Hexagonal Zr2VRe3 from first principles

The starting structure is Materials Project mp-1215627.

Method
VASP relaxed the atoms and the lattice in PBE, with PBE PAW potentials (V_pv, Zr_sv, Re), a 520 eV cutoff, Gaussian smearing of 0.1 eV and 6×6×3 k-points along the computed cell's own vectors. The spins are collinear and spin–orbit coupling is left out, so no moment has an orbital part. An atom's moment is the part within a sphere round it, so the atoms' moments needn't add up to the cell's.

Computing times, on virtual CPUs of a shared Intel Xeon server
Method | k-points | Work | Runs | Total CPU time
PBE (VASP) | 6×6×3 | 1 cell of 12 atoms, relaxed | 6 | 4.8 h
A total includes any relaxation, mostly from another method's geometry, and further runs for band edges, spin states, other properties or references, whose cells and meshes can differ.

The PBE formation energy is against the pure elements, each relaxed by the same method, and has no fitted corrections. In a test on known compounds, such values lay typically 0.05 eV per atom from measured enthalpies, and over 0.18 in one case of ten. It doesn't show whether the crystal is stable against other compounds.

Structure
The crystal is hexagonal, P63/mmc (No. 194), with a = 5.304 Å, c = 8.509 Å. These and the sites are of the conventional cell, and the computed one has 12 atoms.

Element | Site | Position | Spin moment in PBE (μB)
V | 2a | 0, 0, 0 | 0.00
Zr | 4f | 1/3, 2/3, 0.0620 | 0.00
Re | 6h | 0.3382, 0.1691, 1/4 | 0.00

Results
Net spin moment of the 12-atom cell: PBE gives 0.00 μB
Formation energy: PBE gives −0.391 eV/atom
Volume: PBE gives 17.28 Å³ per atom

In PBE the state given has no atom with a moment of 0.1 μB or more, and no gap or one of under 0.1 eV. Its spins started with sizes of 2.5 μB on V. The crystal was first relaxed from a start with parallel spins, and two other patterns of signs were then tried at that geometry. Both ended with much the same moments as the first. An order that wasn't tried may lie lower. The relaxation kept the symmetry of the atoms and their starting spins. Any distortions of under 0.02 Å were then averaged out.